Relaxed structures: Ge3Si5

One point defect at a time was put into Ge3Si5: Si vacancy (site 5 of 5); Ge vacancy (next to 1 Ge and 3 Si). The perfect cell has 32 atoms. Its lattice was held, and the atoms relaxed.

Ge3Si5 (Cm), relaxed in LDA (GPAW):
{"group": "Cm", "cell": {"a": 14.403, "b": 3.866, "c": 6.683, "beta": 117.62}, "sites": [["Ge", "2a", 0.0315, 0.5, 0.1957], ["Ge", "2a", 0.2216, 0.5, 0.3896], ["Ge", "2a", 0.4655, 0.5, 0.302], ["Si", "2a", 0.0318, 0, 0.701], ["Si", "2a", 0.2177, 0, 0.8832], ["Si", "2a", 0.2783, 0.5, 0.1073], ["Si", "2a", 0.2844, 0, 0.622], ["Si", "2a", 0.4693, 0, 0.7992]]}

A neutral Si vacancy (site 5 of 5) in Ge3Si5 (Cm), 32-atom cell, relaxed in LDA (GPAW):
31
Lattice="3.1006 -3.8656 -5.9204 3.1006 3.8656 -5.9204 11.3028 3.8656 5.9249" pbc="T T T"
Ge 8.195 0.134 -8.353
Ge 11.752 1.933 -7.765
Ge 4.474 -0.027 -7.671
Si 6.582 0.044 -6.573
Si 7.007 -1.933 -5.429
Si 6.795 1.933 -5.196
Si 14.035 3.877 -5.212
Si 10.164 0.043 -4.781
Si 10.164 3.823 -4.781
Si 2.889 1.933 -4.722
Si 3.163 -1.933 -4.427
Si 8.921 1.933 -4.148
Si 16.159 3.899 -4.096
Si 4.996 1.933 -3.678
Si 12.267 3.83 -3.661
Ge 5.094 -0.134 -2.432
Ge 12.395 5.798 -2.324
Ge 12.446 1.933 -2.21
Ge 1.373 0.027 -1.751
Ge 8.567 1.933 -1.798
Ge 7.271 -0.04 -1.246
Ge 7.271 3.906 -1.246
Ge 14.522 5.798 -1.144
Ge 14.569 1.933 -0.917
Si 3.481 -0.044 -0.652
Si 10.675 1.933 -0.624
Si 10.734 5.798 -0.622
Si 10.934 3.854 0.708
Si 5.909 1.933 1.695
Si 13.058 3.832 1.825
Si 9.167 3.901 2.259

A neutral Ge vacancy (next to 1 Ge and 3 Si) in Ge3Si5 (Cm), 32-atom cell, relaxed in LDA (GPAW):
31
Lattice="3.1006 -3.8656 -5.9204 3.1006 3.8656 -5.9204 11.3028 3.8656 5.9249" pbc="T T T"
Ge 4.685 0 -7.736
Ge 11.576 1.807 -7.676
Si 6.877 0 -6.602
Si 13.979 3.866 -5.258
Si 6.847 -1.939 -5.237
Si 6.847 1.939 -5.237
Si 10.083 0 -4.758
Si 3.014 -1.937 -4.706
Si 3.014 1.937 -4.706
Si 10.127 3.866 -4.712
Si 16.136 3.866 -4.208
Si 8.919 1.943 -4.103
Si 12.243 3.866 -3.672
Si 5.132 -2.037 -3.62
Si 5.132 2.037 -3.62
Ge 5.249 0 -2.333
Ge 12.408 1.932 -2.282
Ge 12.408 5.799 -2.282
Ge 1.451 0 -1.782
Ge 8.475 2.059 -1.756
Ge 6.745 3.866 -1.311
Ge 14.605 1.963 -1.151
Ge 14.605 5.768 -1.151
Ge 7.365 0 -1.146
Si 3.564 0 -0.652
Si 10.65 1.972 -0.642
Si 10.65 5.759 -0.642
Si 10.941 3.866 0.727
Si 5.818 1.923 1.818
Si 13.08 3.866 1.784
Si 9.121 3.866 2.223
